Relaxed structures: Zn3Se2Te

Films of Zn3Se2Te with (010) faces were cut to different thicknesses. Each has the bulk's composition, and bare surfaces. Indices refer to the conventional cell of the ordered crystal (Cc). On the cubic axes of the simpler crystal in which Se and Te aren't told apart, (010) is of the type {110}. The in-plane lattice was held at the bulk's, and all atoms relaxed.

Zn3Se2Te (Cc), relaxed in PBEsol:
{"group": "Cc", "cell": {"a": 7.074, "b": 12.258, "c": 7.071, "beta": 109.4}, "sites": [["Se", "4a", 0.1094, 0.0828, 0.3686], ["Se", "4a", 0.1107, 0.246, 0.8679], ["Te", "4a", 0.1096, 0.4149, 0.3691], ["Zn", "4a", 0.0007, 0.0824, 0.0005], ["Zn", "4a", 0.4742, 0.0934, 0.4805], ["Zn", "4a", 0.4793, 0.2589, 0.9989]]}

Zn3Se2Te (Cc), relaxed in r2SCAN+D4:
{"group": "Cc", "cell": {"a": 7.093, "b": 12.287, "c": 7.09, "beta": 109.43}, "sites": [["Se", "4a", 0.1095, 0.0828, 0.3686], ["Se", "4a", 0.1107, 0.246, 0.868], ["Te", "4a", 0.1096, 0.4147, 0.369], ["Zn", "4a", 0.0007, 0.0824, 0.0004], ["Zn", "4a", 0.4742, 0.0933, 0.4804], ["Zn", "4a", 0.4793, 0.259, 0.9989]]}

The (010) surface of Zn3Se2Te (Cc), 6.1 Å film, relaxed in HSE06:
12
Lattice="7.1591 -0.0002 0 -2.3799 6.7548 0 0 0 17.1086" pbc="T T F"
Te 0.018 2.632 6.212
Se 2.44 5.986 6.467
Zn 6.973 0.167 6.951
Zn 2.274 3.645 6.951
Zn 3.731 0.003 8.554
Se 3.735 2.534 8.554
Zn -1.039 3.381 8.554
Se -1.034 5.912 8.554
Zn 7.044 0.267 10.158
Zn 2.204 3.545 10.158
Se 0.051 2.609 10.641
Te 2.407 6.01 10.897

The (010) surface of Zn3Se2Te (Cc), 6.1 Å film, relaxed in PBEsol:
12
Lattice="7.0708 0.0001 0 -2.3503 6.672 0 0 0 17.1086" pbc="T T F"
Te 0.012 2.604 6.232
Se 2.403 5.918 6.468
Zn 6.876 0.172 7.003
Zn 2.237 3.608 7.004
Se 3.706 2.491 8.554
Zn -1.009 3.328 8.558
Se -1.004 5.827 8.554
Zn 1.351 6.664 8.551
Zn 6.947 0.272 10.105
Zn 2.166 3.508 10.105
Se 0.042 2.582 10.641
Te 2.373 5.94 10.877

The (010) surface of Zn3Se2Te (Cc), 6.1 Å film, relaxed in r2SCAN:
12
Lattice="7.1187 -0.0011 0 -2.3673 6.7161 0 0 0 17.1086" pbc="T T F"
Te 0.02 2.615 6.211
Se 2.426 5.951 6.484
Zn 6.928 0.172 6.981
Zn 2.253 3.626 6.981
Zn -1.028 3.357 8.544
Se 3.72 2.515 8.554
Se -1.023 5.874 8.554
Zn 1.348 6.715 8.565
Zn 6.996 0.268 10.128
Zn 2.185 3.531 10.128
Se 0.05 2.594 10.625
Te 2.395 5.973 10.898

The (010) surface of Zn3Se2Te (Cc), 6.1 Å film, relaxed in r2SCAN+D4:
12
Lattice="7.0905 -0.0013 0 -2.3581 6.6897 0 0 0 17.1086" pbc="T T F"
Te 0.015 2.608 6.206
Se 2.412 5.931 6.482
Zn 6.903 0.171 6.98
Zn 2.245 3.61 6.98
Zn -1.02 3.342 8.542
Se 3.706 2.504 8.554
Se -1.018 5.85 8.554
Zn 1.346 6.686 8.566
Zn 6.969 0.264 10.129
Zn 2.179 3.516 10.129
Se 0.045 2.587 10.627
Te 2.381 5.953 10.902

The (010) surface of Zn3Se2Te (Cc), 12.3 Å film, relaxed in HSE06:
24
Lattice="7.1591 -0.0002 0 -2.3799 6.7548 0 0 0 23.2379" pbc="T T F"
Te -0.02 2.668 6.219
Se 2.401 6.001 6.337
Zn 6.874 0.214 6.976
Zn 2.205 3.713 7.03
Zn 3.605 0.09 8.312
Zn -1.13 3.448 8.483
Se -1.099 5.96 8.511
Se 3.67 2.577 8.587
Zn 0.144 0.125 10.519
Se 0.076 2.599 10.537
Te 2.452 5.973 10.523
Zn 2.467 3.325 10.652
Zn -1.113 3.325 12.586
Zn 3.724 0.125 12.719
Se 3.656 2.598 12.701
Te -1.127 5.973 12.715
Se 0.09 2.577 14.65
Se 2.48 5.96 14.727
Zn 2.449 3.448 14.755
Zn 0.026 0.09 14.926
Zn 5.784 3.712 16.208
Zn 3.295 0.214 16.262
Se -1.179 6.001 16.901
Te 3.56 2.668 17.019

The (010) surface of Zn3Se2Te (Cc), 12.3 Å film, relaxed in PBEsol:
24
Lattice="7.0708 0.0001 0 -2.3503 6.672 0 0 0 23.2379" pbc="T T F"
Te -0.026 2.641 6.277
Se 2.365 5.931 6.377
Zn 6.775 0.22 7.061
Zn 2.166 3.677 7.115
Zn 3.57 0.083 8.348
Zn -1.11 3.401 8.526
Se 3.633 2.539 8.63
Se -1.077 5.881 8.551
Zn 0.146 0.123 10.528
Te 2.424 5.898 10.534
Se 0.077 2.566 10.551
Zn 2.437 3.281 10.662
Zn -1.099 3.281 12.576
Zn 3.681 0.123 12.71
Se 3.612 2.566 12.687
Te -1.112 5.898 12.704
Se 0.097 2.539 14.608
Zn 2.426 3.401 14.712
Se 2.458 5.881 14.687
Zn 0.034 0.083 14.89
Zn 5.702 3.677 16.123
Zn 3.24 0.22 16.177
Se -1.17 5.931 16.861
Te 3.509 2.641 16.961

The (010) surface of Zn3Se2Te (Cc), 12.3 Å film, relaxed in r2SCAN:
24
Lattice="7.1187 -0.0011 0 -2.3673 6.7161 0 0 0 23.2379" pbc="T T F"
Te -0.021 2.654 6.244
Se 2.387 5.966 6.365
Zn 6.828 0.218 7.018
Zn 2.184 3.695 7.073
Zn 3.589 0.086 8.334
Zn -1.121 3.426 8.501
Se -1.091 5.924 8.526
Se 3.651 2.559 8.606
Zn 0.146 0.124 10.52
Se 0.076 2.583 10.543
Te 2.44 5.937 10.532
Zn 2.453 3.303 10.657
Zn -1.106 3.304 12.581
Zn 3.705 0.124 12.718
Se 3.636 2.582 12.695
Te -1.12 5.938 12.706
Se 0.091 2.56 14.632
Zn 2.438 3.426 14.737
Se 2.468 5.924 14.712
Zn 0.029 0.087 14.904
Zn 3.268 0.219 16.22
Zn 5.743 3.695 16.165
Se -1.173 5.966 16.873
Te 3.538 2.653 16.994

The (010) surface of Zn3Se2Te (Cc), 12.3 Å film, relaxed in r2SCAN+D4:
24
Lattice="7.0905 -0.0013 0 -2.3581 6.6897 0 0 0 23.2379" pbc="T T F"
Te -0.025 2.647 6.251
Se 2.373 5.944 6.37
Zn 6.801 0.217 7.029
Zn 2.175 3.68 7.086
Zn 3.576 0.085 8.342
Zn -1.116 3.411 8.51
Se -1.086 5.9 8.537
Se 3.637 2.549 8.619
Zn 0.146 0.123 10.525
Se 0.076 2.573 10.545
Te 2.43 5.913 10.535
Zn 2.443 3.29 10.663
Zn -1.102 3.29 12.575
Zn 3.692 0.123 12.713
Se 3.621 2.572 12.693
Te -1.115 5.914 12.703
Se 0.092 2.549 14.619
Zn 2.43 3.411 14.728
Se 2.459 5.9 14.701
Zn 0.031 0.085 14.896
Zn 3.256 0.218 16.209
Zn 5.721 3.68 16.152
Se -1.172 5.945 16.868
Te 3.52 2.646 16.987

The (010) surface of Zn3Se2Te (Cc), 18.4 Å film, relaxed in HSE06:
36
Lattice="7.1591 -0.0002 0 -2.3799 6.7548 0 0 0 29.3672" pbc="T T F"
Te -0.046 2.683 6.178
Se 2.377 6.021 6.312
Zn 6.855 0.23 6.94
Zn 2.18 3.727 6.978
Zn 3.587 0.101 8.296
Zn -1.15 3.461 8.446
Se 3.649 2.592 8.529
Se -1.121 5.974 8.476
Zn 0.119 0.143 10.477
Se 0.05 2.615 10.503
Te 2.427 5.992 10.517
Zn 2.438 3.343 10.575
Se 3.64 2.606 12.609
Zn -1.138 3.34 12.569
Zn 3.704 0.14 12.743
Te -1.134 5.979 12.663
Se 0.06 2.601 14.619
Zn 2.389 3.49 14.564
Se 2.449 5.979 14.749
Zn -0.001 0.113 14.803
Zn -1.065 3.518 16.624
Te 3.636 2.602 16.705
Se -1.13 5.983 16.758
Zn 1.251 6.717 16.798
Zn -2.331 6.72 18.793
Te 0.038 2.615 18.85
Zn 2.508 3.52 18.891
Se 2.439 5.992 18.864
Se -1.12 5.969 20.838
Zn 3.619 0.084 20.921
Se 3.649 2.596 20.892
Zn -1.182 3.478 21.071
Zn 6.95 0.349 22.389
Zn 2.086 3.607 22.427
Se -0.013 2.644 23.055
Te 2.344 6.06 23.189

The (010) surface of Zn3Se2Te (Cc), 18.4 Å film, relaxed in PBEsol:
36
Lattice="7.0708 0.0001 0 -2.3503 6.672 0 0 0 29.3672" pbc="T T F"
Te -0.052 2.656 6.274
Se 2.34 5.952 6.392
Zn 6.756 0.236 7.063
Zn 2.142 3.691 7.101
Zn 3.552 0.094 8.372
Zn -1.129 3.415 8.528
Se 3.613 2.554 8.609
Se -1.098 5.895 8.553
Zn 0.121 0.14 10.523
Se 0.051 2.582 10.555
Zn 2.408 3.3 10.622
Te 2.399 5.918 10.568
Se 3.596 2.574 12.633
Zn -1.125 3.298 12.594
Te -1.119 5.906 12.688
Zn 3.661 0.138 12.769
Se 0.06 2.569 14.617
Zn 2.359 3.448 14.563
Zn -0.002 0.112 14.804
Se 2.42 5.905 14.751
Zn -1.049 3.474 16.598
Te 3.591 2.57 16.679
Se -1.115 5.91 16.734
Zn 1.235 6.634 16.774
Zn -2.302 6.636 18.745
Te 0.039 2.582 18.8
Zn 2.482 3.476 18.844
Se 2.411 5.918 18.812
Zn 3.582 0.079 20.84
Se 3.613 2.559 20.814
Se -1.098 5.89 20.758
Zn -1.159 3.43 20.995
Zn 6.852 0.355 22.266
Zn 2.046 3.572 22.304
Se -0.02 2.616 22.976
Te 2.308 5.992 23.094

The (010) surface of Zn3Se2Te (Cc), 18.4 Å film, relaxed in r2SCAN:
36
Lattice="7.1187 -0.0011 0 -2.3673 6.7161 0 0 0 29.3672" pbc="T T F"
Te -0.047 2.668 6.221
Se 2.362 5.986 6.359
Zn 6.809 0.234 7.002
Zn 2.159 3.71 7.039
Zn 3.57 0.098 8.337
Zn -1.141 3.44 8.482
Se -1.112 5.938 8.511
Se 3.63 2.574 8.565
Zn 0.121 0.141 10.499
Se 0.05 2.598 10.526
Te 2.415 5.957 10.544
Zn 2.424 3.322 10.597
Se 3.619 2.59 12.62
Zn -1.133 3.32 12.579
Te -1.127 5.945 12.676
Zn 3.685 0.139 12.758
Se 0.059 2.586 14.615
Zn 2.374 3.47 14.562
Zn -0.002 0.112 14.805
Se 2.435 5.943 14.752
Zn -1.058 3.498 16.609
Te 3.616 2.586 16.691
Se -1.124 5.948 16.747
Zn 1.243 6.677 16.788
Te 0.039 2.599 18.823
Se 2.426 5.956 18.841
Zn -2.319 6.681 18.771
Zn 2.497 3.499 18.868
Se -1.113 5.933 20.802
Zn 3.602 0.081 20.885
Se 3.631 2.579 20.856
Zn -1.173 3.456 21.03
Zn 6.902 0.351 22.328
Zn 2.066 3.593 22.366
Se -0.013 2.629 23.008
Te 2.329 6.025 23.146

The (010) surface of Zn3Se2Te (Cc), 18.4 Å film, relaxed in r2SCAN+D4:
36
Lattice="7.0905 -0.0013 0 -2.3581 6.6897 0 0 0 29.3672" pbc="T T F"
Te -0.051 2.661 6.239
Se 2.349 5.965 6.378
Zn 6.783 0.233 7.025
Zn 2.151 3.694 7.063
Zn 3.558 0.096 8.359
Zn -1.135 3.425 8.503
Se -1.107 5.914 8.534
Se 3.617 2.564 8.589
Zn 0.122 0.14 10.515
Se 0.05 2.588 10.539
Zn 2.414 3.308 10.612
Te 2.405 5.933 10.561
Se 3.605 2.579 12.627
Zn -1.129 3.306 12.584
Te -1.123 5.921 12.685
Zn 3.672 0.138 12.768
Se 0.059 2.575 14.613
Zn 2.364 3.457 14.561
Zn -0.002 0.113 14.806
Se 2.426 5.92 14.754
Zn -1.053 3.484 16.6
Te 3.601 2.576 16.682
Se -1.119 5.925 16.74
Zn 1.237 6.651 16.783
Te 0.039 2.589 18.806
Se 2.416 5.933 18.828
Zn -2.31 6.654 18.755
Zn 2.488 3.484 18.852
Se 3.617 2.568 20.833
Se -1.108 5.909 20.779
Zn 3.589 0.08 20.865
Zn -1.166 3.441 21.009
Zn 6.875 0.349 22.305
Zn 2.058 3.579 22.342
Se -0.017 2.621 22.99
Te 2.315 6.005 23.128
